Relaxed structures: Ta6Mo

In Ta6Mo, one Ta atom in 30 (site 2 of 3) was replaced by V, Nb or Sn. All runs used one cell of 35 atoms, in which the atoms and the lattice relaxed.

Ta6Mo (I4/mmm), relaxed in HSE06:
{"group": "I4/mmm", "cell": {"a": 3.263, "c": 23.239}, "sites": [["Mo", "2a", 0, 0, 0], ["Ta", "4e", 0, 0, 0.1421], ["Ta", "4e", 0, 0, 0.2857], ["Ta", "4e", 0, 0, 0.4332]]}

V substituting for Ta (site 2 of 3) in Ta6Mo (I4/mmm), 1 in 30, relaxed in r2SCAN:
{"group": "I4", "cell": {"a": 7.292, "c": 23.053}, "sites": [["Mo", "2a", 0, 0, 0.6003], ["Mo", "8c", 0.1, 0.6999, 0.1002], ["Ta", "2a", 0, 0, 0.0322], ["Ta", "2a", 0, 0, 0.1676], ["Ta", "2a", 0, 0, 0.4582], ["Ta", "2a", 0, 0, 0.742], ["Ta", "2a", 0, 0, 0.8857], ["Ta", "8c", 0.0983, 0.7051, 0.3845], ["Ta", "8c", 0.0984, 0.7057, 0.2432], ["Ta", "8c", 0.0988, 0.6997, 0.814], ["Ta", "8c", 0.0994, 0.6993, 0.9575], ["Ta", "8c", 0.0996, 0.6993, 0.6682], ["Ta", "8c", 0.1002, 0.7, 0.5323], ["V", "2a", 0, 0, 0.3142]]}

V substituting for Ta (site 2 of 3) in Ta6Mo (I4/mmm), 1 in 30, relaxed in PBEsol:
{"group": "I4", "cell": {"a": 7.243, "c": 22.877}, "sites": [["Mo", "2a", 0, 0, 0.6002], ["Mo", "8c", 0.1, 0.6999, 0.1002], ["Ta", "2a", 0, 0, 0.0318], ["Ta", "2a", 0, 0, 0.168], ["Ta", "2a", 0, 0, 0.4581], ["Ta", "2a", 0, 0, 0.7419], ["Ta", "2a", 0, 0, 0.8858], ["Ta", "8c", 0.0985, 0.7047, 0.3847], ["Ta", "8c", 0.0985, 0.7051, 0.2431], ["Ta", "8c", 0.0994, 0.6995, 0.814], ["Ta", "8c", 0.0995, 0.6993, 0.9576], ["Ta", "8c", 0.0997, 0.6994, 0.6685], ["Ta", "8c", 0.1002, 0.7001, 0.5319], ["V", "2a", 0, 0, 0.3142]]}

V substituting for Ta (site 2 of 3) in Ta6Mo (I4/mmm), 1 in 30, relaxed in HSE06:
{"group": "I4", "cell": {"a": 7.278, "c": 23.189}, "sites": [["Mo", "2a", 0, 0, 0.6004], ["Mo", "8c", 0.1, 0.6997, 0.1003], ["Ta", "2a", 0, 0, 0.033], ["Ta", "2a", 0, 0, 0.1662], ["Ta", "2a", 0, 0, 0.4588], ["Ta", "2a", 0, 0, 0.7421], ["Ta", "2a", 0, 0, 0.8855], ["Ta", "8c", 0.0967, 0.7007, 0.8141], ["Ta", "8c", 0.0972, 0.708, 0.3837], ["Ta", "8c", 0.0978, 0.709, 0.2439], ["Ta", "8c", 0.0991, 0.6993, 0.9572], ["Ta", "8c", 0.0992, 0.699, 0.6675], ["Ta", "8c", 0.1001, 0.6996, 0.5333], ["V", "2a", 0, 0, 0.3142]]}

Nb substituting for Ta (site 2 of 3) in Ta6Mo (I4/mmm), 1 in 30, relaxed in r2SCAN:
{"group": "I4", "cell": {"a": 7.309, "c": 23.105}, "sites": [["Mo", "2a", 0, 0, 0.6002], ["Mo", "8c", 0.1001, 0.6997, 0.1], ["Nb", "2a", 0, 0, 0.3139], ["Ta", "2a", 0, 0, 0.0322], ["Ta", "2a", 0, 0, 0.167], ["Ta", "2a", 0, 0, 0.4588], ["Ta", "2a", 0, 0, 0.7417], ["Ta", "2a", 0, 0, 0.8862], ["Ta", "8c", 0.0973, 0.7011, 0.8141], ["Ta", "8c", 0.0995, 0.7016, 0.3856], ["Ta", "8c", 0.0997, 0.7014, 0.2422], ["Ta", "8c", 0.0998, 0.6997, 0.6678], ["Ta", "8c", 0.1, 0.6995, 0.5324], ["Ta", "8c", 0.1001, 0.6997, 0.9578]]}

Nb substituting for Ta (site 2 of 3) in Ta6Mo (I4/mmm), 1 in 30, relaxed in PBEsol:
{"group": "I4", "cell": {"a": 7.259, "c": 22.928}, "sites": [["Mo", "2a", 0, 0, 0.4001], ["Mo", "8c", 0.1001, 0.6997, 0.9], ["Nb", "2a", 0, 0, 0.1138], ["Ta", "2a", 0, 0, 0.2588], ["Ta", "2a", 0, 0, 0.5416], ["Ta", "2a", 0, 0, 0.6863], ["Ta", "2a", 0, 0, 0.8319], ["Ta", "2a", 0, 0, 0.9675], ["Ta", "8c", 0.0978, 0.7008, 0.614], ["Ta", "8c", 0.0996, 0.7013, 0.1858], ["Ta", "8c", 0.0997, 0.7012, 0.0421], ["Ta", "8c", 0.0998, 0.6998, 0.4682], ["Ta", "8c", 0.1, 0.6998, 0.7579], ["Ta", "8c", 0.1, 0.6996, 0.332]]}

Nb substituting for Ta (site 2 of 3) in Ta6Mo (I4/mmm), 1 in 30, relaxed in HSE06:
{"group": "I4", "cell": {"a": 7.295, "c": 23.232}, "sites": [["Mo", "2a", 0, 0, 0.4002], ["Mo", "8c", 0.1003, 0.6996, 0.9], ["Nb", "2a", 0, 0, 0.1139], ["Ta", "2a", 0, 0, 0.259], ["Ta", "2a", 0, 0, 0.5418], ["Ta", "2a", 0, 0, 0.6861], ["Ta", "2a", 0, 0, 0.8331], ["Ta", "2a", 0, 0, 0.9659], ["Ta", "8c", 0.096, 0.7019, 0.6144], ["Ta", "8c", 0.0987, 0.7031, 0.1851], ["Ta", "8c", 0.0995, 0.703, 0.0426], ["Ta", "8c", 0.0995, 0.6995, 0.467], ["Ta", "8c", 0.0999, 0.6993, 0.3333], ["Ta", "8c", 0.1002, 0.6999, 0.7576]]}

Sn substituting for Ta (site 2 of 3) in Ta6Mo (I4/mmm), 1 in 30, relaxed in r2SCAN:
{"group": "I4", "cell": {"a": 7.309, "c": 23.229}, "sites": [["Mo", "2a", 0, 0, 0.6003], ["Mo", "8c", 0.0997, 0.7005, 0.0999], ["Sn", "2a", 0, 0, 0.3145], ["Ta", "2a", 0, 0, 0.0322], ["Ta", "2a", 0, 0, 0.1681], ["Ta", "2a", 0, 0, 0.4577], ["Ta", "2a", 0, 0, 0.7421], ["Ta", "2a", 0, 0, 0.8856], ["Ta", "8c", 0.0996, 0.7004, 0.532], ["Ta", "8c", 0.0997, 0.6989, 0.8139], ["Ta", "8c", 0.1013, 0.6898, 0.2407], ["Ta", "8c", 0.1024, 0.6892, 0.3877], ["Ta", "8c", 0.103, 0.7017, 0.9588], ["Ta", "8c", 0.1036, 0.7015, 0.667]]}

Sn substituting for Ta (site 2 of 3) in Ta6Mo (I4/mmm), 1 in 30, relaxed in PBEsol:
{"group": "I4", "cell": {"a": 7.261, "c": 23.031}, "sites": [["Mo", "2a", 0, 0, 0.6001], ["Mo", "8c", 0.0998, 0.7004, 0.1], ["Sn", "2a", 0, 0, 0.3144], ["Ta", "2a", 0, 0, 0.0319], ["Ta", "2a", 0, 0, 0.1684], ["Ta", "2a", 0, 0, 0.4578], ["Ta", "2a", 0, 0, 0.7422], ["Ta", "2a", 0, 0, 0.8855], ["Ta", "8c", 0.0997, 0.7004, 0.5316], ["Ta", "8c", 0.1009, 0.6987, 0.8138], ["Ta", "8c", 0.1011, 0.6903, 0.2406], ["Ta", "8c", 0.102, 0.6897, 0.3878], ["Ta", "8c", 0.1031, 0.7017, 0.9589], ["Ta", "8c", 0.1038, 0.7014, 0.6673]]}

Sn substituting for Ta (site 2 of 3) in Ta6Mo (I4/mmm), 1 in 30, relaxed in HSE06:
{"group": "I4", "cell": {"a": 7.309, "c": 23.262}, "sites": [["Mo", "2a", 0, 0, 0.6005], ["Mo", "8c", 0.0996, 0.7007, 0.1], ["Sn", "2a", 0, 0, 0.314], ["Ta", "2a", 0, 0, 0.0328], ["Ta", "2a", 0, 0, 0.1678], ["Ta", "2a", 0, 0, 0.4576], ["Ta", "2a", 0, 0, 0.7423], ["Ta", "2a", 0, 0, 0.8858], ["Ta", "8c", 0.0986, 0.6991, 0.814], ["Ta", "8c", 0.0994, 0.7002, 0.5326], ["Ta", "8c", 0.1018, 0.6856, 0.2406], ["Ta", "8c", 0.1029, 0.7019, 0.9588], ["Ta", "8c", 0.1029, 0.6874, 0.3876], ["Ta", "8c", 0.1035, 0.702, 0.6663]]}
